Crystal record: MgSiAsP (I212121)

MgSiAsP was derived from MgSiN2 (I-42d) by replacing N by P, then replacing 50% of the P by As in an ordered pattern.

PBEsol: plane-wave DFT (our DFT code), gave the structure
HSE06@PBE: hybrid DFT (GPAW), at the PBEsol geometry
PET-OMat-S: machine-learned potential, relaxed for itself

Computing times, on virtual CPUs of a shared Intel Xeon (Granite Rapids) server
Method | k-points | One run
PBEsol (our DFT code) | 6×6×6 | 77 s on 1 CPU
r2SCAN+rVV10 (our DFT code) | 6×6×6 | 65 s on 1 CPU
HSE06@PBE (GPAW) | 3×3×3 | not given
PET-OMat-S | n/a | under 1 s on 1 CPU
One run is the wall time to compute the 8-atom cell from scratch, at fixed geometry with those k-points, plus any analysis of its bands, orbitals and charges, which differs between methods.

The formation energy's elemental references include orthorhombic P.

Property | Method and value
Band gap (eV) | PBEsol gives 1.09, HSE06@PBE gives 1.82
Formation energy (eV/atom) | PBEsol gives −0.350, PET-OMat-S gives −0.362
Volume per atom (Å³) | PBEsol gives 21.94, PET-OMat-S gives 22.57
Bulk modulus (GPa) | PBEsol gives 68, PET-OMat-S gives 64
Harmonic-mean electron mass (m_e) | PBEsol gives 0.340
Harmonic-mean hole mass (m_e) | PBEsol gives 0.28

In PBEsol the gap is direct; the valence edge is mainly P p and As p.

At 0 K, PBEsol finds no imaginary vibration at the zone centre. Its PBEsol energy of mixing from MgSiP2 and MgSiAs2 in the I-42d structure is +4 meV/atom.

The crystal is orthorhombic (I212121). Its primitive cell in extended XYZ format, in Å:
8
Lattice="-2.936 2.8932 5.1663 2.936 -2.8932 5.1663 2.936 2.8932 -5.1663" pbc="T T T"
As 1.468 1.255 3.875
As 1.468 1.638 -1.292
P 4.135 1.447 1.292
P -1.199 1.447 6.458
Mg 0 0 0.095
Mg 0 2.893 2.488
Si 2.936 0 2.543
Si 0 0 5.206

Mg has 2 As at 2.60 and 2 P at 2.56 Å; Si has 2 As at 2.35 and 2 P at 2.26 Å.